Computed properties of K2SiBrI5 (I4mm)

K2SiBrI5 was built from Cs2SnBrI5 (I4mm; itself made from Cs2SnI6 by substitution) by replacing Sn by Si, then replacing Cs by K.

Method
Structure relaxed by PBEsol in our DFT code. Also run on that structure: the hybrid B3LYP (VASP). Relaxed separately: the machine-learned potential MACE-MPA-0.

Computing times, on virtual CPUs of a shared Intel Xeon (Granite Rapids) server
Method | k-points | One run
PBEsol (our DFT code) | 5×5×5 | 2.2 min on 1 CPU
r2SCAN (our DFT code) | 5×5×5 | 65 s on 1 CPU
B3LYP (VASP) | 3×3×3 | not given
MACE-MPA-0 | n/a | under 1 s on 1 CPU
One run is the wall time to compute the 9-atom cell from scratch, at fixed geometry with those k-points, plus any analysis of its bands, orbitals and charges, which differs between methods.

A machine-learned potential finds that this structure, once disturbed, distorts and gains at least 15 meV per atom. Spin-orbit coupling is left out of the properties listed below, though the crystal holds I. The formation energy's elemental references include the Br2 molecule and the I2 molecule.

Structure
data_K2SiBrI5
_symmetry_space_group_name_H-M 'I4mm'
_symmetry_Int_Tables_number 107
_cell_length_a 7.873
_cell_length_b 7.873
_cell_length_c 10.644
_cell_angle_alpha 90
_cell_angle_beta 90
_cell_angle_gamma 90
loop_
_atom_site_label
_atom_site_fract_x
_atom_site_fract_y
_atom_site_fract_z
Br1 0 0 0.771
Si1 0 0 0.9956
I1 0.2607 0.2607 0.4972
I2 0 0 0.2445
K1 0 0.5 0.25

Si has 1 Br at 2.39 and 5 I at 2.65 to 2.66 Å.

Stability
At 0 K, PBEsol finds it unstable, with imaginary vibration at the zone centre (down to 33i cm⁻¹).

Properties
Property | Method and value
Band gap (eV) | PBEsol gives 0.04, B3LYP gives 1.23
Formation energy (eV/atom) | PBEsol gives −1.015, MACE-MPA-0 gives −0.966
Volume per atom (Å³) | PBEsol gives 36.65, MACE-MPA-0 gives 39.39
Highest TO phonon at Γ (cm⁻¹) | PBEsol gives 323, MACE-MPA-0 gives 271

The PBEsol gap is so narrow that the bands may be crossed or inverted.